Crystal record: IrCo2Pt (Cmmm)

IrCo2Pt was modelled from IrCo2Ni (Cmmm; itself made from Co by substitution) by replacing Ni by Pt.

The geometry is from PBEsol (VASP, 500 eV cutoff) under symmetry constraints. Values from the machine-learned potential SevenNet-0 follow a separate relaxation.

Computing times, on virtual CPUs of a shared server
Method | k-points | One run
PBEsol (VASP) | 9×9×14 | 4 min on 1 CPU
r2SCAN (VASP) | 9×9×14 | 5.4 min on 4 CPUs
SevenNet-0 | n/a | under 1 s on 1 CPU
One run is the wall time to compute the 4-atom cell from scratch, at fixed geometry with those k-points, plus any analysis of its bands, orbitals and charges, which differs between methods.

The plasma energy is the unscreened one, from the bands' slopes on the Fermi surface, which was sampled on a fine grid of its own, and not on the k-mesh. It is not the plasmon's energy, which is shifted by transitions between bands. Among metals that have been measured, Drude fits to optical data mostly come within 10% of such values for simple and noble metals. They are up to about 40% lower for transition metals and their compounds, and lower still for strongly correlated ones. The mean over directions is a root mean square. Spin-orbit coupling can matter with Ir and Pt: in tests on metals with 5d elements, it lowered the plasma energy by 5% typically and 17% at most. Bulk IrCo2Pt was computed with parallel spins. At its relaxed geometry under PBEsol, the lower of two antiparallel starts ends about 20 meV per magnetic atom lower, so the moment, gap and stability given are not the ground state's.

data_IrCo2Pt
_symmetry_space_group_name_H-M 'Cmmm'
_symmetry_Int_Tables_number 65
_cell_length_a 5.293
_cell_length_b 7.176
_cell_length_c 2.637
_cell_angle_alpha 90
_cell_angle_beta 90
_cell_angle_gamma 90
loop_
_atom_site_label
_atom_site_fract_x
_atom_site_fract_y
_atom_site_fract_z
Co1 0.25 0.25 0.5
Pt1 0 0 0
Ir1 0 0.5 0

Property | PBEsol | SevenNet-0
Formation energy (eV/atom) | 0.014 | −0.020
Spin moment per atom (μB) | 0.84 | n/a
Volume per atom (Å³) | 12.52 | 13.01
Drude plasma energy (mean over directions), in eV | 6.70 | n/a

It has no band gap in PBEsol, and the states at the Fermi level are mainly Co d and Ir d. r2SCAN in the program VASP disagrees on the spin moment per atom, giving 1.26 μB.

At 0 K, SevenNet-0 finds a vibration that is very soft or unstable.